Computed properties of YZr2Al (P4/mmm)

YZr2Al was derived from ScZr2Al (P4/mmm) by replacing Sc by Y.

The geometry is from r2SCAN (our DFT code, 500 eV cutoff) under symmetry constraints. Values from the hybrid HSE06 (our DFT code) follow a separate relaxation.

Computing times, on virtual CPUs of a shared AMD EPYC server
Method | k-points | One run
r2SCAN (our DFT code) | 9×9×9 | 27 s on 1 CPU
MS2 (GPAW) | 9×9×9 | not given
HSE12 (our DFT code) | 9×9×9 | 38 s on 6 CPUs
HSE06 (our DFT code) | 9×9×9 | 32 s on 6 CPUs
One run is the wall time to compute the 4-atom cell from scratch, at fixed geometry with those k-points, plus any analysis of its bands, orbitals and charges, which differs between methods.

The plasma energy is the unscreened one, from the bands' slopes on the Fermi surface, which was sampled on a fine grid of its own, and not on the k-mesh. It is not the plasmon's energy, which is shifted by transitions between bands. Among metals that have been measured, Drude fits to optical data mostly come within 10% of such values for simple and noble metals. They are up to about 40% lower for transition metals and their compounds, and lower still for strongly correlated ones. The mean over directions is a root mean square. The resistivity is only the part that phonons cause in a perfect, ordered crystal, by the Boltzmann equation with harmonic phonons and no thermal expansion. In tests, half of 74 compounds measured 1.1 to 2 times r2SCAN's value, or 1.2 to 2.1 times PBEsol's, in part from their defects. A quarter measured more, carbides often several times as much, and a few about a third less than was computed. The mean over directions is the inverse of the mean conductivity, and is near a polycrystal's value. HSE06 tends to make a metal's bands too wide and its moments too large, so a GGA is often nearer to measurement.

data_YZr2Al
_symmetry_space_group_name_H-M 'P4/mmm'
_symmetry_Int_Tables_number 123
_cell_length_a 4.494
_cell_length_b 4.494
_cell_length_c 4.485
_cell_angle_alpha 90
_cell_angle_beta 90
_cell_angle_gamma 90
loop_
_atom_site_label
_atom_site_fract_x
_atom_site_fract_y
_atom_site_fract_z
Al1 0.5 0.5 0
Y1 0 0 0
Zr1 0 0.5 0.5

Property | Method and value
Formation energy (eV/atom) | r2SCAN gives −0.193, HSE06 gives −0.157
Volume per atom (Å³) | r2SCAN gives 22.65, HSE06 gives 22.62
Resistivity from phonons at 300 K (mean over directions), in μΩ cm | r2SCAN gives 51.9
Drude plasma energy (mean over directions), in eV | r2SCAN gives 2.93

It has no band gap in r2SCAN, and the states at the Fermi level are mainly Zr d and Y d. It has none in HSE12 or HSE06 either.

At 0 K, r2SCAN finds no imaginary vibration in a supercell of 108 atoms, though the machine-learned potential SevenNet-l3i5 finds it unstable, with imaginary vibration in a supercell of 32 atoms (down to 30i cm⁻¹).